Relaxed structures: Sc5Co2Ag

In Sc5Co2Ag, one Ag atom in 4 was replaced by Pd or Cd. All runs used one cell of 32 atoms, in which the atoms and the lattice relaxed.

Sc5Co2Ag (Fmmm), relaxed in vdW-DF3-opt1 (Quantum ESPRESSO):
{"group": "Fmmm", "cell": {"a": 9.837, "b": 9.866, "c": 12.099}, "sites": [["Ag", "8f", 0.25, 0.25, 0.25], ["Co", "8g", 0.1375, 0, 0.5], ["Co", "8h", 0, 0.137, 0], ["Sc", "8e", 0.25, 0.25, 0], ["Sc", "16m", 0, 0.159, 0.365], ["Sc", "16n", 0.1593, 0, 0.1352]]}

Sc5Co2Ag (Fmmm), relaxed in HSE06 (our DFT code):
{"group": "Fmmm", "cell": {"a": 10.191, "b": 10.225, "c": 11.758}, "sites": [["Ag", "8f", 0.25, 0.25, 0.25], ["Co", "8g", 0.1402, 0, 0.5], ["Co", "8h", 0, 0.1399, 0], ["Sc", "8e", 0.25, 0.25, 0], ["Sc", "16m", 0, 0.1542, 0.3662], ["Sc", "16n", 0.1548, 0, 0.1338]]}

Pd substituting for Ag in Sc5Co2Ag (Fmmm), 1 in 4, relaxed in r2SCAN (our DFT code):
{"group": "C222", "cell": {"a": 9.972, "b": 12.21, "c": 9.941}, "sites": [["Ag", "2b", 0, 0.5, 0], ["Ag", "2c", 0, 0.5, 0.5], ["Ag", "2d", 0, 0, 0.5], ["Co", "4k", 0.25, 0.25, 0.1133], ["Co", "4k", 0.25, 0.25, 0.3863], ["Co", "8l", 0.1137, 0.2542, 0.7504], ["Pd", "2a", 0, 0, 0], ["Sc", "4g", 0, 0.2568, 0], ["Sc", "4h", 0, 0.2514, 0.5], ["Sc", "8l", 0.0859, 0.1166, 0.2443], ["Sc", "8l", 0.0955, 0.3875, 0.2509], ["Sc", "8l", 0.2409, 0.1139, 0.9108], ["Sc", "8l", 0.2477, 0.1153, 0.5914]]}

Pd substituting for Ag in Sc5Co2Ag (Fmmm), 1 in 4, relaxed in PBEsol (our DFT code):
{"group": "C222", "cell": {"a": 9.832, "b": 12.178, "c": 9.807}, "sites": [["Ag", "2b", 0, 0.5, 0], ["Ag", "2c", 0, 0.5, 0.5], ["Ag", "2d", 0, 0, 0.5], ["Co", "4k", 0.25, 0.25, 0.1148], ["Co", "4k", 0.25, 0.25, 0.3849], ["Co", "8l", 0.1149, 0.253, 0.7503], ["Pd", "2a", 0, 0, 0], ["Sc", "4g", 0, 0.2555, 0], ["Sc", "4h", 0, 0.2504, 0.5], ["Sc", "8l", 0.0854, 0.1154, 0.2445], ["Sc", "8l", 0.0928, 0.387, 0.2509], ["Sc", "8l", 0.2422, 0.1136, 0.9122], ["Sc", "8l", 0.2486, 0.115, 0.5899]]}

Pd substituting for Ag in Sc5Co2Ag (Fmmm), 1 in 4, relaxed in vdW-DF3-opt1 (Quantum ESPRESSO):
{"group": "C222", "cell": {"a": 9.802, "b": 12.17, "c": 9.776}, "sites": [["Ag", "2b", 0, 0.5, 0], ["Ag", "2c", 0, 0.5, 0.5], ["Ag", "2d", 0, 0, 0.5], ["Co", "4k", 0.25, 0.25, 0.114], ["Co", "4k", 0.25, 0.25, 0.3856], ["Co", "8l", 0.114, 0.2526, 0.7504], ["Pd", "2a", 0, 0, 0], ["Sc", "4g", 0, 0.2552, 0], ["Sc", "4h", 0, 0.2502, 0.5], ["Sc", "8l", 0.086, 0.1153, 0.2448], ["Sc", "8l", 0.0928, 0.3869, 0.2508], ["Sc", "8l", 0.2427, 0.1137, 0.9118], ["Sc", "8l", 0.2488, 0.115, 0.5901]]}

Pd substituting for Ag in Sc5Co2Ag (Fmmm), 1 in 4, relaxed in HSE06 (our DFT code):
{"group": "C222", "cell": {"a": 10.026, "b": 12.151, "c": 9.994}, "sites": [["Ag", "2b", 0, 0.5, 0], ["Ag", "2c", 0, 0.5, 0.5], ["Ag", "2d", 0, 0, 0.5], ["Co", "4k", 0.25, 0.25, 0.1106], ["Co", "4k", 0.25, 0.25, 0.3906], ["Co", "8l", 0.1101, 0.2572, 0.7502], ["Pd", "2a", 0, 0, 0], ["Sc", "4g", 0, 0.2608, 0], ["Sc", "4h", 0, 0.2537, 0.5], ["Sc", "8l", 0.0851, 0.1202, 0.2435], ["Sc", "8l", 0.1012, 0.3884, 0.2514], ["Sc", "8l", 0.2372, 0.1153, 0.909], ["Sc", "8l", 0.2455, 0.1168, 0.5942]]}

Cd substituting for Ag in Sc5Co2Ag (Fmmm), 1 in 4, relaxed in r2SCAN (our DFT code):
{"group": "C222", "cell": {"a": 10.034, "b": 12.217, "c": 10.026}, "sites": [["Ag", "2b", 0, 0.5, 0], ["Ag", "2c", 0, 0.5, 0.5], ["Ag", "2d", 0, 0, 0.5], ["Cd", "2a", 0, 0, 0], ["Co", "4k", 0.25, 0.25, 0.1139], ["Co", "4k", 0.25, 0.25, 0.3891], ["Co", "8l", 0.1127, 0.2498, 0.7483], ["Sc", "4g", 0, 0.2493, 0], ["Sc", "4h", 0, 0.2498, 0.5], ["Sc", "8l", 0.0908, 0.384, 0.25], ["Sc", "8l", 0.0932, 0.1157, 0.2523], ["Sc", "8l", 0.2473, 0.3837, 0.9081], ["Sc", "8l", 0.2495, 0.3848, 0.5918]]}

Cd substituting for Ag in Sc5Co2Ag (Fmmm), 1 in 4, relaxed in PBEsol (our DFT code):
{"group": "C222", "cell": {"a": 9.913, "b": 12.145, "c": 9.897}, "sites": [["Ag", "2b", 0, 0.5, 0], ["Ag", "2c", 0, 0.5, 0.5], ["Ag", "2d", 0, 0, 0.5], ["Cd", "2a", 0, 0, 0], ["Co", "4k", 0.25, 0.25, 0.1144], ["Co", "4k", 0.25, 0.25, 0.3878], ["Co", "8l", 0.1136, 0.2497, 0.7488], ["Sc", "4g", 0, 0.2491, 0], ["Sc", "4h", 0, 0.2501, 0.5], ["Sc", "8l", 0.0897, 0.3844, 0.2499], ["Sc", "8l", 0.0921, 0.1154, 0.2527], ["Sc", "8l", 0.2471, 0.3842, 0.9091], ["Sc", "8l", 0.2497, 0.3851, 0.5905]]}

Cd substituting for Ag in Sc5Co2Ag (Fmmm), 1 in 4, relaxed in vdW-DF3-opt1 (Quantum ESPRESSO):
{"group": "C222", "cell": {"a": 9.881, "b": 12.136, "c": 9.861}, "sites": [["Ag", "2b", 0, 0.5, 0], ["Ag", "2c", 0, 0.5, 0.5], ["Ag", "2d", 0, 0, 0.5], ["Cd", "2a", 0, 0, 0], ["Co", "4k", 0.25, 0.25, 0.1134], ["Co", "4k", 0.25, 0.25, 0.3887], ["Co", "8l", 0.1128, 0.2497, 0.7487], ["Sc", "4g", 0, 0.249, 0], ["Sc", "4h", 0, 0.2501, 0.5], ["Sc", "8l", 0.09, 0.3845, 0.2499], ["Sc", "8l", 0.0923, 0.1154, 0.2527], ["Sc", "8l", 0.2471, 0.3842, 0.9088], ["Sc", "8l", 0.2497, 0.3852, 0.5907]]}

Cd substituting for Ag in Sc5Co2Ag (Fmmm), 1 in 4, relaxed in HSE06 (our DFT code):
{"group": "C222", "cell": {"a": 10.079, "b": 12.15, "c": 10.102}, "sites": [["Ag", "2b", 0, 0.5, 0], ["Ag", "2c", 0, 0.5, 0.5], ["Ag", "2d", 0, 0, 0.5], ["Cd", "2a", 0, 0, 0], ["Co", "4k", 0.25, 0.25, 0.1128], ["Co", "4k", 0.25, 0.25, 0.3925], ["Co", "8l", 0.1099, 0.2498, 0.7464], ["Sc", "4g", 0, 0.2494, 0], ["Sc", "4h", 0, 0.249, 0.5], ["Sc", "8l", 0.0925, 0.3823, 0.2501], ["Sc", "8l", 0.0955, 0.1167, 0.2514], ["Sc", "8l", 0.2478, 0.382, 0.9066], ["Sc", "8l", 0.249, 0.3835, 0.5947]]}
